Relaxed structures: Ti4MoIr5

Films of Ti4MoIr5 with (110) faces were cut to different thicknesses. Each has the bulk's composition, and bare surfaces. The in-plane lattice was held at the bulk's, and all atoms relaxed.

Ti4MoIr5 (P4/mmm), relaxed in PBEsol:
{"group": "P4/mmm", "cell": {"a": 2.864, "c": 17.78}, "sites": [["Ir", "1d", 0.5, 0.5, 0.5], ["Ir", "2h", 0.5, 0.5, 0.1051], ["Ir", "2h", 0.5, 0.5, 0.3032], ["Mo", "1a", 0, 0, 0], ["Ti", "2g", 0, 0, 0.2041], ["Ti", "2g", 0, 0, 0.4013]]}

The (110) surface of Ti4MoIr5 (P4/mmm), 4.0 Å film, relaxed in r2SCAN:
20
Lattice="17.8494 0 0 0 4.0777 0 0 0 15.0249" pbc="T T F"
Ti 3.814 2.039 6.353
Ti 7.216 2.039 6.386
Ti 10.634 2.039 6.386
Ti 14.036 2.039 6.353
Ir 5.552 0 6.576
Ir 8.925 0 6.592
Ir 12.297 0 6.576
Ir 2.268 0 6.684
Ir 15.582 0 6.684
Mo 0 2.039 6.835
Mo 0 0 8.19
Ir 2.268 2.039 8.341
Ir 15.582 2.039 8.341
Ir 5.552 2.039 8.448
Ir 8.925 2.039 8.433
Ir 12.297 2.039 8.448
Ti 7.216 0 8.639
Ti 10.634 0 8.639
Ti 3.814 0 8.672
Ti 14.036 0 8.672

The (110) surface of Ti4MoIr5 (P4/mmm), 4.0 Å film, relaxed in PBEsol:
20
Lattice="17.78 0 0 0 4.0499 0 0 0 15.0249" pbc="T T F"
Ti 3.797 2.025 6.359
Ti 7.184 2.025 6.394
Ti 10.596 2.025 6.394
Ti 13.983 2.025 6.359
Ir 5.514 0 6.586
Ir 8.89 0 6.602
Ir 12.266 0 6.586
Ir 2.226 0 6.696
Ir 15.554 0 6.696
Mo 0 2.025 6.826
Mo 0 0 8.199
Ir 2.226 2.025 8.329
Ir 15.554 2.025 8.329
Ir 5.514 2.025 8.439
Ir 8.89 2.025 8.423
Ir 12.266 2.025 8.439
Ti 7.184 0 8.631
Ti 10.596 0 8.631
Ti 3.797 0 8.666
Ti 13.983 0 8.666

The (110) surface of Ti4MoIr5 (P4/mmm), 6.1 Å film, relaxed in r2SCAN:
30
Lattice="17.8494 0 0 0 4.0777 0 0 0 17.0499" pbc="T T F"
Ti 7.245 2.039 6.218
Ti 10.605 2.039 6.218
Ti 3.912 2.039 6.276
Ti 13.937 2.039 6.276
Ir 5.567 0 6.545
Ir 12.283 0 6.545
Ir 8.925 0 6.555
Ir 2.047 0 6.703
Ir 15.803 0 6.703
Mo 0 2.039 6.827
Mo 0 0 8.525
Ti 3.737 0 8.525
Ti 7.215 0 8.525
Ti 10.635 0 8.525
Ti 14.112 0 8.525
Ir 2.038 2.039 8.525
Ir 5.358 2.039 8.525
Ir 8.925 2.039 8.525
Ir 12.491 2.039 8.525
Ir 15.812 2.039 8.525
Mo 0 2.039 10.223
Ir 2.047 0 10.347
Ir 15.803 0 10.347
Ir 5.567 0 10.505
Ir 8.925 0 10.495
Ir 12.283 0 10.505
Ti 3.912 2.039 10.774
Ti 7.245 2.039 10.832
Ti 10.605 2.039 10.832
Ti 13.937 2.039 10.774

The (110) surface of Ti4MoIr5 (P4/mmm), 6.1 Å film, relaxed in PBEsol:
30
Lattice="17.78 0 0 0 4.0499 0 0 0 17.0499" pbc="T T F"
Ti 7.222 2.025 6.228
Ti 10.558 2.025 6.228
Ti 3.909 2.025 6.322
Ti 13.871 2.025 6.322
Ir 8.89 0 6.549
Ir 5.533 0 6.56
Ir 12.247 0 6.56
Ir 2.029 0 6.724
Ir 15.751 0 6.724
Mo 0 2.025 6.78
Mo 0 0 8.525
Ti 3.739 0 8.525
Ti 7.211 0 8.525
Ti 10.569 0 8.525
Ti 14.041 0 8.525
Ir 1.946 2.025 8.525
Ir 5.484 2.025 8.525
Ir 8.89 2.025 8.525
Ir 12.296 2.025 8.525
Ir 15.834 2.025 8.525
Ir 2.029 0 10.326
Ir 15.751 0 10.326
Mo 0 2.025 10.27
Ir 5.533 0 10.49
Ir 8.89 0 10.501
Ir 12.247 0 10.49
Ti 3.909 2.025 10.728
Ti 13.871 2.025 10.728
Ti 7.222 2.025 10.822
Ti 10.558 2.025 10.822

The (110) surface of Ti4MoIr5 (P4/mmm), 8.1 Å film, relaxed in r2SCAN:
40
Lattice="17.8494 0 0 0 4.0777 0 0 0 19.0748" pbc="T T F"
Ti 3.849 2.039 6.23
Ti 7.219 2.039 6.169
Ti 10.631 2.039 6.169
Ti 14 2.039 6.23
Ir 5.522 0 6.511
Ir 8.925 0 6.543
Ir 12.328 0 6.511
Ir 2.009 0 6.715
Ir 15.84 0 6.715
Mo 0 2.039 6.935
Ti 3.754 0 8.425
Ti 7.196 0 8.448
Ti 10.654 0 8.448
Ti 14.095 0 8.425
Mo 0 0 8.479
Ir 2.133 2.039 8.536
Ir 5.46 2.039 8.491
Ir 8.925 2.039 8.514
Ir 12.389 2.039 8.491
Ir 15.716 2.039 8.536
Ir 2.133 0 10.539
Ir 15.716 0 10.539
Ir 5.46 0 10.584
Ir 8.925 0 10.561
Ir 12.389 0 10.584
Mo 0 2.039 10.596
Ti 3.754 2.039 10.649
Ti 7.196 2.039 10.627
Ti 10.654 2.039 10.627
Ti 14.095 2.039 10.649
Mo 0 0 12.139
Ir 2.009 2.039 12.36
Ir 15.84 2.039 12.36
Ir 8.925 2.039 12.532
Ir 5.522 2.039 12.564
Ir 12.328 2.039 12.564
Ti 3.849 0 12.845
Ti 14 0 12.845
Ti 7.219 0 12.906
Ti 10.631 0 12.906

The (110) surface of Ti4MoIr5 (P4/mmm), 8.1 Å film, relaxed in PBEsol:
40
Lattice="17.78 0 0 0 4.0499 0 0 0 19.0748" pbc="T T F"
Ti 7.191 2.025 6.208
Ti 10.589 2.025 6.208
Ti 3.799 2.025 6.26
Ti 13.981 2.025 6.26
Ir 5.478 0 6.536
Ir 12.302 0 6.536
Ir 8.89 0 6.561
Ir 1.989 0 6.732
Ir 15.791 0 6.732
Mo 0 2.025 6.9
Ti 3.735 0 8.438
Ti 14.045 0 8.438
Mo 0 0 8.488
Ti 7.167 0 8.457
Ti 10.613 0 8.457
Ir 5.441 2.025 8.496
Ir 8.89 2.025 8.519
Ir 12.339 2.025 8.496
Ir 2.073 2.025 8.555
Ir 15.707 2.025 8.555
Ir 2.073 0 10.52
Ir 15.707 0 10.52
Ir 5.441 0 10.579
Ir 8.89 0 10.556
Ir 12.339 0 10.579
Mo 0 2.025 10.587
Ti 3.735 2.025 10.637
Ti 7.167 2.025 10.618
Ti 10.613 2.025 10.618
Ti 14.045 2.025 10.637
Mo 0 0 12.174
Ir 1.989 2.025 12.343
Ir 15.791 2.025 12.343
Ir 5.478 2.025 12.539
Ir 8.89 2.025 12.514
Ir 12.302 2.025 12.539
Ti 3.799 0 12.815
Ti 13.981 0 12.815
Ti 7.191 0 12.867
Ti 10.589 0 12.867
